Relaxed structures: WSe2

Biaxial strain was applied to WSe2 in the (0001) plane. Positive strain is tensile. The atoms and the rest of the lattice relaxed, so that the only stress is the imposed one.

WSe2 (P63/mmc), -2% biaxial strain in the (0001) plane, relaxed in PBE+D3(BJ) (GPAW):
{"group": "P6_3/mmc", "cell": {"a": 3.212, "c": 12.875}, "sites": [["Se", "4f", "1/3", "2/3", 0.6171], ["W", "2c", "1/3", "2/3", 0.25]]}

WSe2 (P63/mmc), +2% biaxial strain in the (0001) plane, relaxed in PBE+D3(BJ) (GPAW):
{"group": "P6_3/mmc", "cell": {"a": 3.343, "c": 12.678}, "sites": [["Se", "4f", "1/3", "2/3", 0.619], ["W", "2c", "1/3", "2/3", 0.25]]}

WSe2 (P63/mmc), +2% biaxial strain in the (0001) plane, other dimensions held, relaxed in PBE+D3(BJ) (GPAW):
{"group": "P6_3/mmc", "cell": {"a": 3.343, "c": 12.773}, "sites": [["Se", "4f", "1/3", "2/3", 0.6199], ["W", "2c", "1/3", "2/3", 0.25]]}
